Crystal record: Tb2Cr2Fe9Rh6 (R-3m)

The starting structure is that of Sm2Mn2Fe15 (R-3m), with Sm replaced by Tb, Mn replaced by Cr, and the Fe on one of its sites replaced by Rh.

Method
VASP relaxed the atoms and the lattice in PBE, with PBE PAW potentials (Cr_pv, Fe_pv, Rh_pv, Tb_3), a 520 eV cutoff, Gaussian smearing of 0.1 eV and 4×4×4 k-points along the computed cell's own vectors. The spins are collinear and spin–orbit coupling is left out, so no moment has an orbital part. An atom's moment is the part within a sphere round it, so the atoms' moments needn't add up to the cell's. In a test, such moments on V to Ni lay typically 0.2 to 0.4 μB from measured ordered moments. In a test, a search of spin orders like the one below ended with antiparallel spins for three in four known antiferromagnets, and with parallel ones for seven in eight ferromagnets.

Computing times, on virtual CPUs of a shared server
Method | k-points | Work | Runs | Total CPU time
PBE (VASP) | 4×4×4 | 1 cell of 19 atoms, relaxed | 6 | 5 h
A total includes any relaxation, mostly from another method's geometry, and further runs for band edges, spin states, other properties or references, whose cells and meshes can differ.

The 4f electrons of Tb are frozen in the core, as in Tb³⁺, so no computed moment includes theirs. By Hund's rules the free ion has 9 μB, from spin and orbit together, and a crystal's field can lower that. The PBE formation energy is against the pure elements, each relaxed by the same method, and has no fitted corrections. In a test on known compounds, such values lay typically 0.05 eV per atom from measured enthalpies, and over 0.18 in one case of ten. It doesn't show whether the crystal is stable against other compounds.

Structure
The crystal is trigonal, R-3m (No. 166, hexagonal axes), with a = 8.541 Å, c = 13.073 Å. These and the sites are of the conventional cell, and the computed one has 19 atoms.

Element | Site | Position | Spin moment in PBE, without the 4f electrons of Tb (μB)
Cr | 6c | 0, 0, 0.0910 | −2.16
Fe | 9d | 0, 1/2, 1/2 | 2.28
Fe | 18h | 0.1637, 0.3274, 0.1747 | 2.50
Rh | 18f | 0, 0.3081, 0 | 0.46
Tb | 6c | 0, 0, 0.3428 | −0.23

Results
Net spin moment of the 19-atom cell, without the 4f electrons of Tb: PBE gives 19.19 μB
Formation energy: PBE gives −0.099 eV/atom
Volume: PBE gives 14.49 Å³ per atom

In PBE the state given has antiparallel spins that don't cancel, and no gap or one of under 0.1 eV. Its spins started with sizes of 3 μB on Cr and 3 μB on Fe. The crystal was first relaxed from a start with parallel spins, and two other patterns of signs were then tried at that geometry. The first state is the one given. The nearest other had antiparallel spins that don't cancel, with a net moment of 13.69 μB for this cell, and lay 20 meV per atom of Cr or Fe above it. An order that wasn't tried may lie lower. The relaxation kept the symmetry of the atoms and their starting spins. Any distortions of under 0.02 Å were then averaged out.